Relaxed structures: Ba2In2O5

In Ba2In2O5, a fraction x of the In atoms was replaced by Ga. Every composition used one cell of 9 atoms with 2 of these sites, and the atoms and the lattice relaxed.

Ba2InGaO5 (Cm), relaxed in PBEsol (VASP):
{"group": "Cm", "cell": {"a": 11.318, "b": 4.23, "c": 6.218, "beta": 106.3}, "sites": [["Ba", "2a", 0.1127, 0.5, 0.3364], ["Ba", "2a", 0.4027, 0, 0.68], ["Ga", "2a", 0.149, 0, 0.8793], ["In", "2a", 0.3505, 0.5, 0.1113], ["O", "2a", 0.0117, 0, 0.0013], ["O", "2a", 0.1438, 0, 0.5826], ["O", "2a", 0.1613, 0.5, 0.9241], ["O", "2a", 0.3215, 0, 0.0472], ["O", "2a", 0.3468, 0.5, 0.4379]]}

Ba2Ga2O5 (C2/m), relaxed in HSE06 (VASP):
{"group": "C2/m", "cell": {"a": 10.826, "b": 4.044, "c": 6.336, "beta": 103.22}, "sites": [["Ba", "4i", 0.101, 0.5, 0.3265], ["Ga", "4i", 0.153, 0, 0.8941], ["O", "2a", 0, 0, 0], ["O", "4i", 0.1442, 0, 0.6023], ["O", "4i", 0.1744, 0.5, 0.9467]]}

Ba2Ga2O5 (C2/m), relaxed in PBEsol (VASP):
{"group": "C2/m", "cell": {"a": 10.79, "b": 4.048, "c": 6.271, "beta": 103.54}, "sites": [["Ba", "4i", 0.1007, 0.5, 0.3259], ["Ga", "4i", 0.1527, 0, 0.8918], ["O", "2a", 0, 0, 0], ["O", "4i", 0.145, 0, 0.5966], ["O", "4i", 0.1735, 0.5, 0.9434]]}
